Crystal record: In3Ga2P3Sb2 (Cm)

The starting structure is that of InP (F-43m), with 2/5 of the In replaced by Ga and 2/5 of the P replaced by Sb in one ordered arrangement.

Method
The geometry is from HSE06 (our DFT code, 420 eV cutoff) under symmetry constraints. Values from r2SCAN (our DFT code) and the machine-learned potential PET-OMat-S follow a separate relaxation.

Computing times, on virtual CPUs of a shared Intel Xeon server
Method | k-points | One run
HSE06 (our DFT code) | 6×6×6 | 5.8 min on 8 CPUs
HSE06 (VASP) | 4×4×4 | not given
r2SCAN (our DFT code) | 6×6×6 | 3.1 min on 6 CPUs
r2SCAN+D4 (our DFT code) | 6×6×6 | 7.3 min on 1 CPU
HISS (our DFT code) | 4×4×4 | 12 min on 2 CPUs
PET-OMat-S | n/a | under 1 s on 1 CPU
One run is the wall time to compute the 10-atom cell from scratch, at fixed geometry with those k-points, plus any analysis of its bands, orbitals and charges, which differs between methods. Semilocal runs correct the energies, forces and stresses of HSE06 (VASP) and HISS (our DFT code) for a coarse k-mesh, and a single run's time leaves them out.

Spin-orbit coupling is left out of the properties listed below, though the crystal holds Sb. The formation energy's elemental references include orthorhombic P.

Properties
Property | HSE06 | r2SCAN | PET-OMat-S
Band gap (eV) | 0.67 | 0.35 | n/a
Formation energy (eV/atom) | −0.279 | −0.296 | −0.182
Volume per atom (Å³) | 26.70 | 26.71 | 27.58
Bulk modulus (GPa) | n/a | n/a | 51
Harmonic-mean electron mass (m_e) | n/a | 0.048 | n/a

In HSE06 the gap is direct; the valence edge is mainly Sb p; the conduction edge is mainly P s, In s and Ga s. PBEsol in our DFT code disagrees on the band gap, giving 0.00 eV. The hybrid HISS in our DFT code disagrees on the band gap, giving 1.00 eV.

Stability
At 0 K, PET-OMat-S finds no imaginary vibration in a supercell of 80 atoms.

Structure
The crystal is monoclinic, Cm (No. 8), with a = 13.993 Å, b = 4.226 Å, c = 10.337 Å, β = 119.1°. Its sites are P 2a (0.5868, 0, 0.6271), 2a (0.3995, 0, 0.8458), 2a (0.0115, 0, 0.2646); Ga 2a (0.5894, 0, 0.3975), 2a (0.4129, 0, 0.6238); In 2a (0.9891, 0, 0.0015), 2a (0.8151, 0, 0.2143), 2a (0.1944, 0, 0.7640); Sb 2a (0.8018, 0, 0.4745), 2a (0.1995, 0, 0.0370).